Relaxed structures: AlTaO4

Biaxial strain was applied to AlTaO4 in the (010) plane. Positive strain is tensile. The atoms and the rest of the lattice relaxed, so that the only stress is the imposed one.

AlTaO4 (Pbcn), -1% biaxial strain in the (010) plane, relaxed in PBEsol (VASP):
{"group": "Pbcn", "cell": {"a": 4.43, "b": 11.393, "c": 4.719}, "sites": [["Al", "4c", 0, 0.4345, 0.25], ["O", "8d", 0.2274, 0.3124, 0.0827], ["O", "8d", 0.2336, 0.4428, 0.5775], ["Ta", "4c", 0, 0.1686, 0.25]]}

AlTaO4 (Pbcn), -0.5% biaxial strain in the (010) plane, relaxed in PBEsol (VASP):
{"group": "Pbcn", "cell": {"a": 4.452, "b": 11.345, "c": 4.743}, "sites": [["Al", "4c", 0, 0.4348, 0.25], ["O", "8d", 0.227, 0.3124, 0.0818], ["O", "8d", 0.2334, 0.4426, 0.5773], ["Ta", "4c", 0, 0.1687, 0.25]]}

AlTaO4 (Pbcn), +0.5% biaxial strain in the (010) plane, relaxed in PBEsol (VASP):
{"group": "Pbcn", "cell": {"a": 4.497, "b": 11.253, "c": 4.791}, "sites": [["Al", "4c", 0, 0.4353, 0.25], ["O", "8d", 0.2259, 0.3125, 0.0801], ["O", "8d", 0.2329, 0.4423, 0.577], ["Ta", "4c", 0, 0.1688, 0.25]]}

AlTaO4 (Pbcn), +1% biaxial strain in the (010) plane, relaxed in PBEsol (VASP):
{"group": "Pbcn", "cell": {"a": 4.519, "b": 11.209, "c": 4.815}, "sites": [["Al", "4c", 0, 0.4356, 0.25], ["O", "8d", 0.2253, 0.3125, 0.0793], ["O", "8d", 0.2327, 0.4422, 0.5769], ["Ta", "4c", 0, 0.1689, 0.25]]}

AlTaO4 (Pbcn), +1% biaxial strain in the (010) plane, other dimensions held, relaxed in PBEsol (VASP):
{"group": "Pbcn", "cell": {"a": 4.519, "b": 11.298, "c": 4.815}, "sites": [["Al", "4c", 0, 0.4353, 0.25], ["O", "8d", 0.2249, 0.3124, 0.0793], ["O", "8d", 0.2329, 0.4419, 0.5776], ["Ta", "4c", 0, 0.169, 0.25]]}
